Relaxed structures: Ru2NiAl

In Ru2NiAl at 6 GPa, every Ru atom was replaced by Co, Cu or Mo. Each began in the structure of Ru2NiAl, and the atoms and the lattice relaxed at 6 GPa within its symmetry.

Co2NiAl (Fm-3m), at 6 GPa, spin-polarized, relaxed in PBEsol (VASP):
{"group": "Fm-3m", "cell": {"a": 5.534}, "sites": [["Al", "4a", 0, 0, 0], ["Co", "8c", 0.25, 0.25, 0.25], ["Ni", "4b", 0, 0, 0.5]]}

Cu2NiAl (Fm-3m), at 6 GPa, relaxed in PBEsol (VASP):
{"group": "Fm-3m", "cell": {"a": 5.647}, "sites": [["Al", "4a", 0, 0, 0], ["Cu", "8c", 0.25, 0.25, 0.25], ["Ni", "4b", 0, 0, 0.5]]}

Mo2NiAl (Fm-3m), at 6 GPa, relaxed in PBEsol (VASP):
{"group": "Fm-3m", "cell": {"a": 6.003}, "sites": [["Al", "4a", 0, 0, 0], ["Mo", "8c", 0.25, 0.25, 0.25], ["Ni", "4b", 0, 0, 0.5]]}
